Magnetic moments of Rb5Ni2FeO6 (I-42d)

The starting structure is that of Rb5Fe3O6 (I-42d), with the Fe on one of its sites replaced by Ni.

VASP relaxed the atoms and the lattice in PBE+U, with PBE PAW potentials (O, Fe_pv, Ni_pv, Rb_sv), a 520 eV cutoff, Gaussian smearing of 0.05 eV, U = 5.3 eV on Fe d, U = 6.2 eV on Ni d and 4×4×4 k-points along the computed cell's own vectors. r2SCAN was run once at that geometry, with no U, from the same starting spins. The spins are collinear and spin–orbit coupling is left out, so no moment has an orbital part. An atom's moment is the part within a sphere round it, so the atoms' moments needn't add up to the cell's. In a test, such moments on V to Ni lay typically 0.2 to 0.4 μB from measured ordered moments. In a test, a search of spin orders like the one below ended with antiparallel spins for three in four known antiferromagnets, and with parallel ones for seven in eight ferromagnets.

Computing times, on virtual CPUs of a shared server
Method | k-points | Work | Runs | Total CPU time
PBE+U (VASP) | 4×4×4 | 1 cell of 28 atoms, relaxed | 18 | 30 h
r2SCAN (VASP) | 4×4×4 | 1 cell of 28 atoms, fixed geometry | 1 | 2 h
A total includes any relaxation, mostly from another method's geometry, and further runs for band edges, spin states, other properties or references, whose cells and meshes can differ.

The PBE+U formation energy is against the pure elements, each relaxed by the same method but with no U on Fe or Ni. It includes the fitted corrections of Wang et al. (2021) that the Materials Project uses: −0.687 eV for each O, −2.256 eV for each Fe and −2.541 eV for each Ni. In a test on known compounds, such values lay typically 0.05 eV per atom from measured enthalpies, and over 0.18 in one case of ten. It doesn't show whether the crystal is stable against other compounds.

The crystal is tetragonal (I-42d). Its 28-atom cell in JSON:
{"lattice_angstrom": [[-4.3411, 4.3411, 7.4262], [4.3411, -4.3411, 7.4262], [4.3411, 4.3411, -7.4262]], "species": ["O", "O", "O", "O", "O", "O", "O", "O", "O", "O", "O", "O", "Fe", "Fe", "Ni", "Ni", "Ni", "Ni", "Rb", "Rb", "Rb", "Rb", "Rb", "Rb", "Rb", "Rb", "Rb", "Rb"], "fractional": [[0.0946, 0.5169, 0.2624], [0.6554, 0.4177, 0.9223], [0.2545, 0.8323, 0.7376], [0.4955, 0.7331, 0.0777], [0.1677, 0.9054, 0.4223], [0.5823, 0.5045, 0.2376], [0.4831, 0.7455, 0.5777], [0.2669, 0.3446, 0.7624], [0.875, 0.1571, 0.7821], [0.375, 0.0929, 0.2179], [0.9071, 0.125, 0.2821], [0.8429, 0.625, 0.7179], [0.5, 0.5, 0.0], [0.25, 0.75, 0.5], [0.875, 0.3668, 0.9918], [0.375, 0.8832, 0.0082], [0.1168, 0.125, 0.4918], [0.6332, 0.625, 0.5082], [0.0, 0.0, 0.0], [0.75, 0.25, 0.5], [0.2454, 0.2454, 0.0], [0.5046, 0.0046, 0.5], [0.7546, 0.7546, 0.0], [0.9954, 0.4954, 0.5], [0.875, 0.8424, 0.4674], [0.375, 0.4076, 0.5326], [0.5924, 0.125, 0.9674], [0.1576, 0.625, 0.0326]]}

Spin moments in μB, in the same order of atoms:
PBE+U: 0.05 0.05 0.05 0.05 0.05 0.05 0.05 0.05 −0.13 −0.13 −0.13 −0.13 4.11 4.11 −1.58 −1.58 −1.58 −1.58 0.00 0.00 0.00 0.00 0.00 0.00 0.00 0.00 0.00 0.00
r2SCAN: 0.04 0.04 0.04 0.04 0.04 0.04 0.04 0.04 −0.22 −0.22 −0.22 −0.22 3.78 3.78 −1.35 −1.35 −1.35 −1.35 0.01 0.01 0.00 0.00 0.00 0.00 0.00 0.00 0.00 0.00

Property | Method and value
Net spin moment of the 28-atom cell | PBE+U gives 2.00 μB, r2SCAN gives 2.00 μB
Formation energy | PBE+U gives −1.368 eV/atom
Volume | PBE+U gives 19.99 Å³ per atom

In PBE+U the state given has antiparallel spins that don't cancel, and a gap at the computed k-points. Its spins started with sizes of 5 μB on Fe and 1 μB on Ni. The crystal was first relaxed from a start with parallel spins, and two other patterns of signs were then tried at that geometry. The lower lay 113 meV per atom of Fe or Ni below the first state, so it was relaxed in its turn and is the one given. The first had parallel spins, with a net moment of 18.00 μB for this cell. An order that wasn't tried may lie lower. The relaxation kept the symmetry of the atoms and their starting spins. Any distortions of under 0.02 Å were then averaged out.